Crystal record: Al6N5Sb (Cm)

Al6N5Sb was derived from Al6N5P (Cm; itself made from AlN by substitution) by replacing P by Sb.

We optimised the atoms and lattice with plane-wave r2SCAN in VASP, keeping the symmetry. For comparison we relaxed it with PBE (Quantum ESPRESSO) and the machine-learned potential PET-OMat-S.

Computing times, on virtual CPUs of a shared server
Method | k-points | One run
r2SCAN (VASP) | 9×9×4 | not given
r2SCAN (GPAW) | 9×9×4 | 36 min on 8 CPUs
PBE (Quantum ESPRESSO) | 9×9×4 | not given
LAK (VASP) | 9×9×4 | not given
PET-OMat-S | n/a | under 1 s on 1 CPU
One run is the wall time to compute the 12-atom cell from scratch, at fixed geometry with those k-points, plus any analysis of its bands, orbitals and charges, which differs between methods.

The density of states is a broadened average over interpolated bands, and can be 20% or more from the value at the Fermi level itself.

The crystal is monoclinic, Cm (No. 8), with a = 12.441 Å, b = 3.221 Å, c = 7.887 Å, β = 104.4°. Its sites are N 2a (0.2265, 0, 0.122), 2a (0.5192, 0, 0.166), 2a (0.9023, 0, 0.409), 2a (0.1718, 0, 0.466), 2a (0.5832, 0, 0.762); Al 2a (0.7079, 0, 0.986), 2a (0.4910, 0, 0.919), 2a (0.3893, 0, 0.271), 2a (0.1013, 0, 0.230), 2a (0.0623, 0, 0.613), 2a (0.7629, 0, 0.488); Sb 2a (0.8424, 0, 0.808).

At 0 K, PET-OMat-S finds no imaginary vibration in a supercell of 24 atoms.

Method | Formation energy (eV/atom) | Volume per atom (Å³) | Bulk modulus (GPa) | Density of states within 0.4 eV of E_F (states/eV per atom)
r2SCAN | −0.982 | 12.75 | n/a | 0.10
PBE | −0.770 | 13.06 | n/a | 0.12
PET-OMat-S | −0.853 | 13.02 | 98 | n/a

It has no band gap in r2SCAN.